Relaxed structures: Mo2Sn3Pb

In Mo2Sn3Pb, every Pb atom was replaced by Si, Ge, In or Sb. Each began in the structure of Mo2Sn3Pb, and the atoms and the lattice relaxed within its symmetry.

Mo2Sn3Pb (Fmm2), relaxed in BEEF-vdW (VASP):
{"group": "Fmm2", "cell": {"a": 5.488, "b": 9.855, "c": 9.748}, "sites": [["Mo", "8b", 0.25, 0.25, 0.2531], ["Pb", "4a", 0, 0, 0.1521], ["Sn", "4a", 0, 0, 0.84], ["Sn", "8c", 0, 0.155, 0.5009]]}

Mo2Sn3Pb (Fmm2), relaxed in HSEsol (our DFT code):
{"group": "Fmm2", "cell": {"a": 5.37, "b": 9.59, "c": 9.505}, "sites": [["Mo", "8b", 0.25, 0.25, 0.2522], ["Pb", "4a", 0, 0, 0.1534], ["Sn", "4a", 0, 0, 0.8417], ["Sn", "8c", 0, 0.1545, 0.5003]]}

Mo2Sn3Si (Fmm2), relaxed in PBEsol (our DFT code):
{"group": "Fmm2", "cell": {"a": 5.32, "b": 9.131, "c": 9.402}, "sites": [["Mo", "8b", 0.25, 0.25, 0.2553], ["Si", "4a", 0, 0, 0.8414], ["Sn", "4a", 0, 0, 0.143], ["Sn", "8c", 0, 0.1549, 0.5025]]}

Mo2Sn3Si (Fmm2), relaxed in BEEF-vdW (VASP):
{"group": "Fmm2", "cell": {"a": 5.398, "b": 9.261, "c": 9.552}, "sites": [["Mo", "8b", 0.25, 0.25, 0.2556], ["Si", "4a", 0, 0, 0.841], ["Sn", "4a", 0, 0, 0.142], ["Sn", "8c", 0, 0.1549, 0.5029]]}

Mo2Sn3Si (Fmm2), relaxed in HSEsol (our DFT code):
{"group": "Fmm2", "cell": {"a": 5.283, "b": 9.101, "c": 9.349}, "sites": [["Mo", "8b", 0.25, 0.25, 0.2548], ["Si", "4a", 0, 0, 0.8423], ["Sn", "4a", 0, 0, 0.1435], ["Sn", "8c", 0, 0.1544, 0.5024]]}

Mo2Sn3Si (Fmm2), relaxed in HSE06 (our DFT code):
{"group": "Fmm2", "cell": {"a": 5.317, "b": 9.168, "c": 9.419}, "sites": [["Mo", "8b", 0.25, 0.25, 0.2548], ["Si", "4a", 0, 0, 0.8421], ["Sn", "4a", 0, 0, 0.1434], ["Sn", "8c", 0, 0.1544, 0.5024]]}

Mo2Sn3Ge (Fmm2), relaxed in PBEsol (our DFT code):
{"group": "Fmm2", "cell": {"a": 5.331, "b": 9.243, "c": 9.425}, "sites": [["Ge", "4a", 0, 0, 0.3422], ["Mo", "8b", 0.25, 0.25, 0.2536], ["Sn", "4a", 0, 0, 0.6467], ["Sn", "8c", 0, 0.1544, 0.002]]}

Mo2Sn3Ge (Fmm2), relaxed in BEEF-vdW (VASP):
{"group": "Fmm2", "cell": {"a": 5.41, "b": 9.413, "c": 9.585}, "sites": [["Ge", "4a", 0, 0, 0.3425], ["Mo", "8b", 0.25, 0.25, 0.2535], ["Sn", "4a", 0, 0, 0.6467], ["Sn", "8c", 0, 0.1542, 0.002]]}

Mo2Sn3Ge (Fmm2), relaxed in HSEsol (our DFT code):
{"group": "Fmm2", "cell": {"a": 5.295, "b": 9.203, "c": 9.37}, "sites": [["Ge", "4a", 0, 0, 0.3429], ["Mo", "8b", 0.25, 0.25, 0.2533], ["Sn", "4a", 0, 0, 0.6466], ["Sn", "8c", 0, 0.1539, 0.0019]]}

Mo2Sn3Ge (Fmm2), relaxed in HSE06 (our DFT code):
{"group": "Fmm2", "cell": {"a": 5.33, "b": 9.281, "c": 9.443}, "sites": [["Ge", "4a", 0, 0, 0.3429], ["Mo", "8b", 0.25, 0.25, 0.2532], ["Sn", "4a", 0, 0, 0.6469], ["Sn", "8c", 0, 0.1539, 0.0019]]}

Mo2InSn3 (Fmm2), relaxed in PBEsol (our DFT code):
{"group": "Fmm2", "cell": {"a": 5.334, "b": 9.641, "c": 9.544}, "sites": [["In", "4a", 0, 0, 0.1605], ["Mo", "8b", 0.25, 0.25, 0.2506], ["Sn", "4a", 0, 0, 0.8376], ["Sn", "8c", 0, 0.1552, 0.5004]]}

Mo2InSn3 (Fmm2), relaxed in BEEF-vdW (VASP):
{"group": "Fmm2", "cell": {"a": 5.421, "b": 9.82, "c": 9.727}, "sites": [["In", "4a", 0, 0, 0.1606], ["Mo", "8b", 0.25, 0.25, 0.2507], ["Sn", "4a", 0, 0, 0.837], ["Sn", "8c", 0, 0.1554, 0.5005]]}

Mo2InSn3 (Fmm2), relaxed in HSEsol (our DFT code):
{"group": "Fmm2", "cell": {"a": 5.309, "b": 9.578, "c": 9.51}, "sites": [["In", "4a", 0, 0, 0.1626], ["Mo", "8b", 0.25, 0.25, 0.251], ["Sn", "4a", 0, 0, 0.8342], ["Sn", "8c", 0, 0.1546, 0.5006]]}

Mo2InSn3 (Fmm2), relaxed in HSE06 (our DFT code):
{"group": "Fmm2", "cell": {"a": 5.347, "b": 9.658, "c": 9.597}, "sites": [["In", "4a", 0, 0, 0.163], ["Mo", "8b", 0.25, 0.25, 0.2511], ["Sn", "4a", 0, 0, 0.8336], ["Sn", "8c", 0, 0.1546, 0.5006]]}

Mo2Sn3Sb (Fmm2), relaxed in PBEsol (our DFT code):
{"group": "Fmm2", "cell": {"a": 5.449, "b": 9.38, "c": 9.518}, "sites": [["Mo", "8b", 0.25, 0.25, 0.2497], ["Sb", "4a", 0, 0, 0.845], ["Sn", "4a", 0, 0, 0.1548], ["Sn", "8c", 0, 0.155, 0.5004]]}

Mo2Sn3Sb (Fmm2), relaxed in BEEF-vdW (VASP):
{"group": "Fmm2", "cell": {"a": 5.533, "b": 9.534, "c": 9.688}, "sites": [["Mo", "8b", 0.25, 0.25, 0.2497], ["Sb", "4a", 0, 0, 0.8449], ["Sn", "4a", 0, 0, 0.1548], ["Sn", "8c", 0, 0.155, 0.5005]]}

Mo2Sn3Sb (Fmm2), relaxed in HSEsol (our DFT code):
{"group": "Fmm2", "cell": {"a": 5.42, "b": 9.304, "c": 9.469}, "sites": [["Mo", "8b", 0.25, 0.25, 0.2499], ["Sb", "4a", 0, 0, 0.8456], ["Sn", "4a", 0, 0, 0.1537], ["Sn", "8c", 0, 0.1548, 0.5005]]}

Mo2Sn3Sb (Fmm2), relaxed in HSE06 (our DFT code):
{"group": "Fmm2", "cell": {"a": 5.458, "b": 9.377, "c": 9.545}, "sites": [["Mo", "8b", 0.25, 0.25, 0.2498], ["Sb", "4a", 0, 0, 0.8455], ["Sn", "4a", 0, 0, 0.1539], ["Sn", "8c", 0, 0.1548, 0.5005]]}

Mo2Sn3Ge (Fmm2), held on the lattice of Mo2Sn3Pb, relaxed in r2SCAN (our DFT code):
{"group": "Fmm2", "cell": {"a": 5.441, "b": 9.731, "c": 9.636}, "sites": [["Ge", "4a", 0, 0, 0.1576], ["Mo", "8b", 0.25, 0.25, 0.2475], ["Sn", "4a", 0, 0, 0.8507], ["Sn", "8c", 0, 0.1529, 0.4984]]}

Mo2Sn3Ge (Fmm2), held on the lattice of Mo2Sn3Pb, relaxed in PBEsol (our DFT code):
{"group": "Fmm2", "cell": {"a": 5.402, "b": 9.655, "c": 9.563}, "sites": [["Ge", "4a", 0, 0, 0.1581], ["Mo", "8b", 0.25, 0.25, 0.2474], ["Sn", "4a", 0, 0, 0.8499], ["Sn", "8c", 0, 0.1533, 0.4986]]}

Mo2Sn3Ge (Fmm2), held on the lattice of Mo2Sn3Pb, relaxed in BEEF-vdW (VASP):
{"group": "Fmm2", "cell": {"a": 5.488, "b": 9.855, "c": 9.747}, "sites": [["Ge", "4a", 0, 0, 0.1582], ["Mo", "8b", 0.25, 0.25, 0.2476], ["Sn", "4a", 0, 0, 0.8494], ["Sn", "8c", 0, 0.1534, 0.4986]]}

Mo2Sn3Ge (Fmm2), held on the lattice of Mo2Sn3Pb, relaxed in HSEsol (our DFT code):
{"group": "Fmm2", "cell": {"a": 5.371, "b": 9.59, "c": 9.506}, "sites": [["Ge", "4a", 0, 0, 0.1577], ["Mo", "8b", 0.25, 0.25, 0.2476], ["Sn", "4a", 0, 0, 0.8501], ["Sn", "8c", 0, 0.153, 0.4985]]}

Mo2Sn3Ge (Fmm2), held on the lattice of Mo2Sn3Pb, relaxed in HSE06 (our DFT code):
{"group": "Fmm2", "cell": {"a": 5.407, "b": 9.673, "c": 9.589}, "sites": [["Ge", "4a", 0, 0, 0.1577], ["Mo", "8b", 0.25, 0.25, 0.2477], ["Sn", "4a", 0, 0, 0.8498], ["Sn", "8c", 0, 0.1531, 0.4986]]}
